Orthorhombic ZrSnS4 from first principles

The starting structure is a calculated one from the Open Quantum Materials Database.

We optimised the atoms and lattice with plane-wave r2SCAN+rVV10 in VASP, keeping the symmetry. We then ran the hybrid HSE06 (VASP) and HLE17 (VASP) on the result. For comparison we relaxed it with rev-vdW-DF2 (VASP).

Computing times, on virtual CPUs of a shared Intel Xeon server
Method | k-points | One run
r2SCAN+rVV10 (VASP) | 7×4×2 | 2.8 min on 16 CPUs
rev-vdW-DF2 (VASP) | 7×4×2 | 2.1 min on 4 CPUs
r2SCAN+SOC (VASP) | 7×4×2 | 5.2 min on 12 CPUs
HLE17 (VASP) | 7×4×2 | 18 min on 2 CPUs
HSE12s (VASP) | 4×2×1 | 2.5 min on 8 CPUs
HSE06 (VASP) | 5×3×2 | 11 min on 16 CPUs
One run is the wall time to compute the 12-atom cell from scratch, at fixed geometry with those k-points, plus any analysis of its bands, orbitals and charges, which differs between methods. Semilocal runs correct the energies, forces and stresses of HSE06 (VASP) for a coarse k-mesh, and a single run's time leaves them out.

The formation energy's elemental references include the S8 molecule. HLE17 is the meta-GGA TPSS with its exchange raised by a quarter and its correlation halved, for band gaps. The HSE06 k-mesh is coarse, which can put its gap about 0.05 eV off.

Property | r2SCAN+rVV10 | HSE06 | rev-vdW-DF2 | HLE17
Band gap (eV) | 0.41 | 0.94 | 0.00 | 0.48
Formation energy (eV/atom) | −1.154 | n/a | −1.041 | n/a
Volume per atom (Å³) | 23.26 | n/a | 23.07 | n/a
Harmonic-mean electron mass (m_e) | 0.499 | 0.467 | n/a | 0.566
Harmonic-mean hole mass (m_e) | 0.72 | 0.72 | n/a | 0.87

In r2SCAN+rVV10 the valence edge is mainly S p; the conduction edge is mainly Zr d, Sn s and S p.

data_ZrSnS4
_symmetry_space_group_name_H-M 'Pmn21'
_symmetry_Int_Tables_number 31
_cell_length_a 3.659
_cell_length_b 6.419
_cell_length_c 11.88
_cell_angle_alpha 90
_cell_angle_beta 90
_cell_angle_gamma 90
loop_
_atom_site_label
_atom_site_fract_x
_atom_site_fract_y
_atom_site_fract_z
S1 0 0.0807 0.6211
S2 0 0.4211 0.1212
S3 0 0.7423 0.8759
S4 0 0.7566 0.3761
Zr1 0 0.0822 0.999
Sn1 0 0.419 0.4982

Zr has 6 S at 2.56 to 2.63 Å; Sn has 6 S at 2.56 to 2.62 Å.